Relaxed structures: CsK2Sb

In CsK2Sb, one Cs atom in 8 was replaced by Na, Rb or Ra. All runs used one cell of 32 atoms, in which the atoms and the lattice relaxed.

Na substituting for Cs in CsK2Sb (Fm-3m), 1 in 8, relaxed in r2SCAN (VASP):
{"group": "Fm-3m", "cell": {"a": 17.218}, "sites": [["Cs", "4b", 0, 0, 0.5], ["Cs", "24d", 0, 0.25, 0.25], ["K", "32f", 0.1225, 0.1225, 0.1225], ["K", "32f", 0.126, 0.126, 0.374], ["Na", "4a", 0, 0, 0], ["Sb", "8c", 0.25, 0.25, 0.25], ["Sb", "24e", 0, 0, 0.2491]]}

Na substituting for Cs in CsK2Sb (Fm-3m), 1 in 8, relaxed in PBEsol (VASP):
{"group": "Fm-3m", "cell": {"a": 17.031}, "sites": [["Cs", "4b", 0, 0, 0.5], ["Cs", "24d", 0, 0.25, 0.25], ["K", "32f", 0.1223, 0.1223, 0.1223], ["K", "32f", 0.1259, 0.1259, 0.3741], ["Na", "4a", 0, 0, 0], ["Sb", "8c", 0.25, 0.25, 0.25], ["Sb", "24e", 0, 0, 0.2497]]}

Na substituting for Cs in CsK2Sb (Fm-3m), 1 in 8, relaxed in HSE06 (VASP):
{"group": "Fm-3m", "cell": {"a": 17.264}, "sites": [["Cs", "4b", 0, 0, 0.5], ["Cs", "24d", 0, 0.25, 0.25], ["K", "32f", 0.122, 0.122, 0.122], ["K", "32f", 0.1262, 0.1262, 0.3738], ["Na", "4a", 0, 0, 0], ["Sb", "8c", 0.25, 0.25, 0.25], ["Sb", "24e", 0, 0, 0.2493]]}

Rb substituting for Cs in CsK2Sb (Fm-3m), 1 in 8, relaxed in r2SCAN (VASP):
{"group": "Fm-3m", "cell": {"a": 17.266}, "sites": [["Cs", "4b", 0, 0, 0.5], ["Cs", "24d", 0, 0.25, 0.25], ["K", "32f", 0.1245, 0.1245, 0.1245], ["K", "32f", 0.1253, 0.1253, 0.3747], ["Rb", "4a", 0, 0, 0], ["Sb", "8c", 0.25, 0.25, 0.25], ["Sb", "24e", 0, 0, 0.2494]]}

Rb substituting for Cs in CsK2Sb (Fm-3m), 1 in 8, relaxed in PBEsol (VASP):
{"group": "Fm-3m", "cell": {"a": 17.082}, "sites": [["Cs", "4b", 0, 0, 0.5], ["Cs", "24d", 0, 0.25, 0.25], ["K", "32f", 0.1245, 0.1245, 0.1245], ["K", "32f", 0.1252, 0.1252, 0.3748], ["Rb", "4a", 0, 0, 0], ["Sb", "8c", 0.25, 0.25, 0.25], ["Sb", "24e", 0, 0, 0.2496]]}

Rb substituting for Cs in CsK2Sb (Fm-3m), 1 in 8, relaxed in HSE06 (VASP):
{"group": "Fm-3m", "cell": {"a": 17.315}, "sites": [["Cs", "4b", 0, 0, 0.5], ["Cs", "24d", 0, 0.25, 0.25], ["K", "32f", 0.1244, 0.1244, 0.1244], ["K", "32f", 0.1253, 0.1253, 0.3747], ["Rb", "4a", 0, 0, 0], ["Sb", "8c", 0.25, 0.25, 0.25], ["Sb", "24e", 0, 0, 0.2495]]}

Ra substituting for Cs in CsK2Sb (Fm-3m), 1 in 8, relaxed in r2SCAN (VASP):
{"group": "Fm-3m", "cell": {"a": 17.286}, "sites": [["Cs", "4b", 0, 0, 0.5], ["Cs", "24d", 0, 0.25, 0.25], ["K", "32f", 0.1254, 0.1254, 0.3746], ["K", "32f", 0.1284, 0.1284, 0.1284], ["Ra", "4a", 0, 0, 0], ["Sb", "8c", 0.25, 0.25, 0.25], ["Sb", "24e", 0, 0, 0.2432]]}

Ra substituting for Cs in CsK2Sb (Fm-3m), 1 in 8, relaxed in PBEsol (VASP):
{"group": "Fm-3m", "cell": {"a": 17.097}, "sites": [["Cs", "4b", 0, 0, 0.5], ["Cs", "24d", 0, 0.25, 0.25], ["K", "32f", 0.1255, 0.1255, 0.3745], ["K", "32f", 0.1282, 0.1282, 0.1282], ["Ra", "4a", 0, 0, 0], ["Sb", "8c", 0.25, 0.25, 0.25], ["Sb", "24e", 0, 0, 0.2427]]}

Ra substituting for Cs in CsK2Sb (Fm-3m), 1 in 8, relaxed in HSE06 (VASP):
{"group": "Fm-3m", "cell": {"a": 17.336}, "sites": [["Cs", "4b", 0, 0, 0.5], ["Cs", "24d", 0, 0.25, 0.25], ["K", "32f", 0.1255, 0.1255, 0.3745], ["K", "32f", 0.1284, 0.1284, 0.1284], ["Ra", "4a", 0, 0, 0], ["Sb", "8c", 0.25, 0.25, 0.25], ["Sb", "24e", 0, 0, 0.2428]]}
